Monoclinic Au2GeSe3 from first principles

Au2GeSe3 was derived from Cu2GeS3 (Imm2) by rearranging the Cu and Ge atoms into a pattern of space group Cm, then replacing S by Se, then replacing Cu by Au.

We optimised the atoms and lattice with plane-wave PBEsol in our DFT code, keeping the symmetry. For comparison we relaxed it with r2SCAN (our DFT code).

Computing times, on virtual CPUs of a shared AMD EPYC server
Method | k-points | One run
PBEsol (our DFT code) | 5×5×5 | 2.4 min on 1 CPU
r2SCAN (our DFT code) | 5×5×5 | 2.2 min on 1 CPU
N12-SX (VASP) | 3×3×3 | not given
HSE06 (VASP) | 3×3×3 | not given
One run is the wall time to compute the 12-atom cell from scratch, at fixed geometry with those k-points, plus any analysis of its bands, orbitals and charges, which differs between methods.

An atom moved by 1.3 Å as the cell relaxed, so its bonds may not be those that it was built with. The cell's proportions changed by 25% as it relaxed. A machine-learned potential finds that this structure, once disturbed, distorts and gains at least 40 meV per atom. The density of states is a broadened average over interpolated bands, and can be 20% or more from the value at the Fermi level itself.

Formation energy (eV/atom): PBEsol gives −0.001, r2SCAN gives −0.034
Volume per atom (Å³): PBEsol gives 24.02, r2SCAN gives 25.74
Density of states within 0.4 eV of E_F (states/eV per atom): PBEsol gives 0.34, r2SCAN gives 0.27
Highest phonon at Γ (cm⁻¹): PBEsol gives 240, r2SCAN gives 276

It has no band gap in PBEsol. The machine-learned potential MACE-MPA-0 has no result, as it relaxes the crystal to another structure.

At 0 K, PBEsol finds it unstable, with imaginary vibration at the zone centre (down to 79i cm⁻¹).

The crystal is monoclinic (Cm). Its primitive cell in POSCAR format:
Au2GeSe3
1.0
2.355 6.0894 2.6049
-2.245 6.1308 -2.6049
-4.503 0.0405 5.153
Se Au Ge
6 4 2
Direct
0.4776 0.5744 0.871
0.7762 0.223 0.3463
0.7589 0.8557 0.871
0.1103 0.5571 0.3463
0.0869 0.2465 0.8991
0.4798 0.8536 0.3821
0.0257 0.3076 0.5483
0.7756 0.5577 0.1253
0.4395 0.2495 0.8968
0.0839 0.8938 0.8968
0.7775 0.9022 0.52
0.4312 0.5558 0.52